Monoclinic Ag2Li2MoO4 from first principles

This crystal was modelled from Na2Li2IrO4 (C2/m) by replacing Ir by Mo, then replacing Na by Ag.

Structure relaxed by PBEsol in a DFT program. Relaxed separately: the machine-learned potential CHGNet 0.3.0.

Computing times, on virtual CPUs of a shared Intel Xeon server
Method | k-points | One run
PBEsol | 11×11×11 | 3.5 min on 1 CPU
r2SCAN | 11×11×11 | 3.6 min on 1 CPU
HISS | 6×6×6 | 2.2 min on 2 CPUs
HSE06 | 10×10×10 | 52 s on 16 CPUs
CHGNet 0.3.0 | n/a | under 1 s on 1 CPU
PBEsol+DMFT (w2dynamics) | 12×12×12 | not given
One run is the wall time to compute the 9-atom cell from scratch, at fixed geometry with those k-points, plus any analysis of its bands, orbitals and charges, which differs between methods. DMFT's k-points and times are for primitive cells, which can have fewer atoms, and one run covers its bands and all the iterations of its loop.

The cell's proportions changed by 33% as it relaxed. A machine-learned potential finds that this structure, once disturbed, distorts and gains at least 28 meV per atom. PBEsol: This metal's phonons change too much with the k-mesh or smearing to give. The density of states is a broadened average over interpolated bands, and can be 20% or more from the value at the Fermi level itself.

{"space_group": "C2/m (No. 12)", "abc_angstrom": [12.09, 2.883, 8.518], "angles": [90, 133.18, 90], "sites": [["Li", "4i", 0.7693, 0, 0.1465], ["O", "4i", 0.8673, 0, 0.0387], ["O", "4i", 0.6263, 0, 0.2247], ["Ag", "4i", 0.4253, 0, 0.56], ["Mo", "2a", 0, 0, 0]]}

At 0 K, CHGNet 0.3.0 finds it unstable, with imaginary vibration at the zone centre (down to 27i cm⁻¹).

Property | PBEsol | CHGNet 0.3.0
Formation energy (eV/atom) | −1.340 | n/a
Volume per atom (Å³) | 12.03 | 13.82
Density of states at E_F (states/eV per atom) | 0.12 | n/a

It has no band gap in PBEsol. It has none in HSE06 either. Dynamical mean-field theory (PBEsol+DMFT in w2dynamics; U = 3.7 eV and J = 0.53 eV on Mo d; a static U of 8 eV on O p) describes the paramagnet at 600 K. Such results depend on U and J, and some true Mott insulators stay metals. The paramagnet is a Fermi liquid. It has a mass enhancement of 1.1 and no large unscreened d moment.